Computed properties of WMoPt2 (Pmmm)

This crystal was built from WMoRh2 (Pmmm) by replacing Rh by Pt.

Structure relaxed by r2SCAN in our DFT code. Relaxed separately: the hybrid HSE06 (our DFT code).

Computing times, on virtual CPUs of a shared AMD EPYC server
Method | k-points | One run
r2SCAN (our DFT code) | 14×10×7 | 48 s on 1 CPU
LAK (VASP) | 14×10×7 | not given
HSE06 (our DFT code) | 11×8×6 | 43 s on 4 CPUs
HISS (our DFT code) | 11×8×6 | 37 s on 4 CPUs
One run is the wall time to compute the 4-atom cell from scratch, at fixed geometry with those k-points, plus any analysis of its bands, orbitals and charges, which differs between methods.

The plasma energy is the unscreened one, from the bands' slopes on the Fermi surface, which was sampled on a fine grid of its own, and not on the k-mesh. It is not the plasmon's energy, which is shifted by transitions between bands. Among metals that have been measured, Drude fits to optical data mostly come within 10% of such values for simple and noble metals. They are up to about 40% lower for transition metals and their compounds, and lower still for strongly correlated ones. The mean over directions is a root mean square. Spin-orbit coupling can matter with Pt and W: in tests on metals with 5d elements, it lowered the plasma energy by 5% typically and 17% at most. The resistivity is only the part that phonons cause in a perfect, ordered crystal, by the Boltzmann equation with harmonic phonons and no thermal expansion. In tests, half of 74 compounds measured 1.1 to 2 times r2SCAN's value, or 1.2 to 2.1 times PBEsol's, in part from their defects. A quarter measured more, carbides often several times as much, and a few about a third less than was computed. Spin-orbit coupling is left out, and can matter with Pt or W: in tests with Ta, W, Re, Ir and Pt, leaving it out put the resistivity 4 to 36% low. The mean over directions is the inverse of the mean conductivity, and is near a polycrystal's value. HSE06 tends to make a metal's bands too wide and its moments too large, so a GGA is often nearer to measurement.

{"space_group": "Pmmm (No. 47)", "abc_angstrom": [2.712, 4.136, 5.426], "angles": [90, 90, 90], "sites": [["Mo", "1c", 0, 0, 0.5], ["Pt", "2t", 0.5, 0.5, 0.2502], ["W", "1a", 0, 0, 0]]}

Property | r2SCAN | HSE06
Formation energy (eV/atom) | −0.226 | −0.233
Volume per atom (Å³) | 15.21 | 15.04
Resistivity from phonons at 300 K (mean over directions), in μΩ cm | 25.4 | n/a
Drude plasma energy (mean over directions), in eV | 5.97 | n/a

It has no band gap in r2SCAN, and the states at the Fermi level are mainly Pt d, Mo d and W d. It has none in HSE06 or HISS either. VdW-DF2 in the program VASP disagrees on the volume per atom, giving 16.75 Å³.

At 0 K, r2SCAN finds no imaginary vibration in a supercell of 120 atoms, though the machine-learned potential PET-OMat-S finds it unstable, with imaginary vibration in a supercell of 64 atoms (down to 44i cm⁻¹).